Relaxed structures: Ga2S2Se

Films of Ga2S2Se with (100) faces were cut to different thicknesses. Each has the bulk's composition, and bare surfaces. Indices refer to the conventional cell of the ordered crystal (Imm2). The in-plane lattice was held at the bulk's, and all atoms relaxed.

Ga2S2Se (Imm2), relaxed in PBE (GPAW):
{"group": "Imm2", "cell": {"a": 3.751, "b": 11.63, "c": 5.498}, "sites": [["Ga", "4d", 0, 0.1619, 0.0035], ["S", "4d", 0, 0.3319, 0.2399], ["Se", "2a", 0, 0, 0.2633]]}

The (100) surface of Ga2S2Se (Imm2), 3.7 Å film, relaxed in PBE (GPAW):
10
Lattice="5.4978 0 0 0 11.6304 0 0 0 14.8688" pbc="T T F"
Se 4.022 5.815 6.148
S 3.91 1.902 6.525
S 3.91 9.728 6.525
Ga 3.013 3.907 7.086
Ga 3.013 7.724 7.086
Ga 0.264 1.908 7.782
Ga 0.264 9.722 7.782
S 1.161 3.913 8.344
S 1.161 7.718 8.344
Se 1.273 0 8.721

The (100) surface of Ga2S2Se (Imm2), 5.6 Å film, relaxed in PBE (GPAW):
15
Lattice="5.4978 0 0 0 11.6304 0 0 0 16.7375" pbc="T T F"
Se 3.193 5.815 5.212
S 4.393 2.279 6.33
S 4.393 9.351 6.33
Ga 2.996 3.965 6.673
Ga 2.996 7.665 6.673
Se 1.347 0 8.369
Ga 5.339 1.849 8.369
S 1.444 3.981 8.369
S 1.444 7.65 8.369
Ga 5.339 9.781 8.369
Ga 2.996 3.965 10.065
Ga 2.996 7.665 10.065
S 4.393 2.279 10.408
S 4.393 9.351 10.408
Se 3.193 5.815 11.525

The (100) surface of Ga2S2Se (Imm2), 7.5 Å film, relaxed in PBE (GPAW):
20
Lattice="5.4978 0 0 0 11.6304 0 0 0 18.6063" pbc="T T F"
Se 3.364 5.815 5.467
S 4.248 2.163 6.338
S 4.248 9.467 6.338
Ga 3.033 3.957 6.877
Ga 3.033 7.673 6.877
Ga 5.479 1.885 8.225
Ga 5.479 9.745 8.225
S 1.34 3.878 8.445
S 1.34 7.752 8.445
Se 1.422 0 8.533
Se 4.17 5.815 10.074
S 4.089 1.937 10.162
S 4.089 9.694 10.162
Ga 2.73 3.93 10.381
Ga 2.73 7.7 10.381
Ga 0.284 1.858 11.73
Ga 0.284 9.772 11.73
S 1.499 3.652 12.268
S 1.499 7.978 12.268
Se 0.615 0 13.139
